Relaxed structures: HfZrCN

One point defect at a time was put into HfZrCN: N vacancy (next to 6 Zr); Zr vacancy (next to 3 C and 3 N); Hf vacancy (next to 3 C and 3 N). The perfect cell has 32 atoms. Its lattice was held, and the atoms relaxed.

HfZrCN (P3m1), relaxed in r2SCAN:
{"group": "P3m1", "cell": {"a": 3.214, "c": 11.015}, "sites": [["C", "1a", 0, 0, 0.7475], ["C", "1a", 0, 0, 0], ["Hf", "1b", "1/3", "2/3", 0.6302], ["Hf", "1c", "2/3", "1/3", 0.8736], ["N", "1a", 0, 0, 0.2546], ["N", "1a", 0, 0, 0.4987], ["Zr", "1b", "1/3", "2/3", 0.1196], ["Zr", "1c", "2/3", "1/3", 0.3758]]}

HfZrCN (P3m1), relaxed in PBEsol:
{"group": "P3m1", "cell": {"a": 3.195, "c": 10.907}, "sites": [["C", "1a", 0, 0, 0.748], ["C", "1a", 0, 0, 0.9998], ["Hf", "1b", "1/3", "2/3", 0.6295], ["Hf", "1c", "2/3", "1/3", 0.8737], ["N", "1a", 0, 0, 0.2542], ["N", "1a", 0, 0, 0.4988], ["Zr", "1b", "1/3", "2/3", 0.1203], ["Zr", "1c", "2/3", "1/3", 0.3758]]}

A neutral N vacancy (next to 6 Zr) in HfZrCN (P3m1), 32-atom cell, relaxed in r2SCAN:
{"group": "P3m1", "cell": {"a": 6.429, "c": 11.015}, "sites": [["C", "1a", 0, 0, 0.0085], ["C", "1a", 0, 0, 0.7477], ["C", "3d", 0.0001, 0.5, 0.9994], ["C", "3d", 0.5003, 0.0006, 0.7478], ["Hf", "1b", "1/3", "2/3", 0.8713], ["Hf", "1c", "2/3", "1/3", 0.6314], ["Hf", "3d", 0.1666, 0.3332, 0.6287], ["Hf", "3d", 0.3324, 0.1662, 0.8724], ["N", "1a", 0, 0, 0.4907], ["N", "3d", 0.0025, 0.5013, 0.5003], ["N", "3d", 0.5001, 0.0003, 0.2546], ["Zr", "1b", "1/3", "2/3", 0.3719], ["Zr", "1c", "2/3", "1/3", 0.1204], ["Zr", "3d", 0.1704, 0.3407, 0.1172], ["Zr", "3d", 0.3434, 0.1717, 0.3809]]}

A neutral N vacancy (next to 6 Zr) in HfZrCN (P3m1), 32-atom cell, relaxed in PBEsol:
{"group": "P3m1", "cell": {"a": 6.39, "c": 10.907}, "sites": [["C", "1a", 0, 0, 0.008], ["C", "1a", 0, 0, 0.7479], ["C", "3d", 0.0004, 0.5002, 0.9992], ["C", "3d", 0.5003, 0.0005, 0.7482], ["Hf", "1b", "1/3", "2/3", 0.8714], ["Hf", "1c", "2/3", "1/3", 0.6305], ["Hf", "3d", 0.1666, 0.3331, 0.6279], ["Hf", "3d", 0.3324, 0.1662, 0.8724], ["N", "1a", 0, 0, 0.4903], ["N", "3d", 0.0015, 0.5007, 0.5004], ["N", "3d", 0.5001, 0.0002, 0.2545], ["Zr", "1b", "1/3", "2/3", 0.3724], ["Zr", "1c", "2/3", "1/3", 0.121], ["Zr", "3d", 0.1703, 0.3407, 0.1177], ["Zr", "3d", 0.3427, 0.1714, 0.381]]}

A neutral Zr vacancy (next to 3 C and 3 N) in HfZrCN (P3m1), 32-atom cell, relaxed in r2SCAN:
{"group": "P3m1", "cell": {"a": 6.429, "c": 11.015}, "sites": [["C", "1b", "1/3", "2/3", 0.0031], ["C", "1b", "1/3", "2/3", 0.7492], ["C", "3d", 0.33, 0.165, 0.7464], ["C", "3d", 0.3462, 0.1731, 0.9943], ["Hf", "1a", 0, 0, 0.6319], ["Hf", "1c", "2/3", "1/3", 0.8728], ["Hf", "3d", 0.0005, 0.5003, 0.6301], ["Hf", "3d", 0.1654, 0.3308, 0.879], ["N", "1b", "1/3", "2/3", 0.2536], ["N", "1b", "1/3", "2/3", 0.4973], ["N", "3d", 0.3305, 0.1653, 0.4992], ["N", "3d", 0.3521, 0.176, 0.2582], ["Zr", "1c", "2/3", "1/3", 0.3761], ["Zr", "3d", 0.1634, 0.3268, 0.3715], ["Zr", "3d", 0.5034, 0.0068, 0.1198]]}

A neutral Zr vacancy (next to 3 C and 3 N) in HfZrCN (P3m1), 32-atom cell, relaxed in PBEsol:
{"group": "P3m1", "cell": {"a": 6.39, "c": 10.907}, "sites": [["C", "1b", "1/3", "2/3", 0.0028], ["C", "1b", "1/3", "2/3", 0.7497], ["C", "3d", 0.3314, 0.1657, 0.7476], ["C", "3d", 0.3435, 0.1717, 0.9949], ["Hf", "1a", 0, 0, 0.6302], ["Hf", "1c", "2/3", "1/3", 0.8718], ["Hf", "3d", 0.0013, 0.5007, 0.6287], ["Hf", "3d", 0.1658, 0.3316, 0.8782], ["N", "1b", "1/3", "2/3", 0.2528], ["N", "1b", "1/3", "2/3", 0.4975], ["N", "3d", 0.3309, 0.1654, 0.4995], ["N", "3d", 0.3492, 0.1746, 0.2566], ["Zr", "1c", "2/3", "1/3", 0.3776], ["Zr", "3d", 0.1644, 0.3287, 0.3718], ["Zr", "3d", 0.5032, 0.0063, 0.1216]]}

A neutral Hf vacancy (next to 3 C and 3 N) in HfZrCN (P3m1), 32-atom cell, relaxed in r2SCAN:
{"group": "P3m1", "cell": {"a": 6.429, "c": 11.015}, "sites": [["C", "1b", "1/3", "2/3", 0.7442], ["C", "1b", "1/3", "2/3", 0.9984], ["C", "3d", 0.3302, 0.1651, 0.001], ["C", "3d", 0.3466, 0.1733, 0.7532], ["Hf", "1c", "2/3", "1/3", 0.8752], ["Hf", "3d", 0.1654, 0.3307, 0.8678], ["Hf", "3d", 0.5038, 0.0075, 0.6294], ["N", "1b", "1/3", "2/3", 0.2562], ["N", "1b", "1/3", "2/3", 0.4999], ["N", "3d", 0.3303, 0.1651, 0.2541], ["N", "3d", 0.3539, 0.1769, 0.4954], ["Zr", "1a", 0, 0, 0.118], ["Zr", "1c", "2/3", "1/3", 0.3746], ["Zr", "3d", 0.0008, 0.5004, 0.1201], ["Zr", "3d", 0.1634, 0.3269, 0.3802]]}

A neutral Hf vacancy (next to 3 C and 3 N) in HfZrCN (P3m1), 32-atom cell, relaxed in PBEsol:
{"group": "P3m1", "cell": {"a": 6.39, "c": 10.907}, "sites": [["C", "1b", "1/3", "2/3", 0.7448], ["C", "1b", "1/3", "2/3", 0.9981], ["C", "3d", 0.3315, 0.1658, 0.9999], ["C", "3d", 0.3438, 0.1719, 0.7526], ["Hf", "1c", "2/3", "1/3", 0.8764], ["Hf", "3d", 0.1657, 0.3315, 0.8689], ["Hf", "3d", 0.5034, 0.0068, 0.628], ["N", "1b", "1/3", "2/3", 0.2556], ["N", "1b", "1/3", "2/3", 0.5003], ["N", "3d", 0.3306, 0.1653, 0.2535], ["N", "3d", 0.3508, 0.1754, 0.4964], ["Zr", "1a", 0, 0, 0.1198], ["Zr", "1c", "2/3", "1/3", 0.3733], ["Zr", "3d", 0.0015, 0.5007, 0.1216], ["Zr", "3d", 0.1643, 0.3286, 0.3798]]}
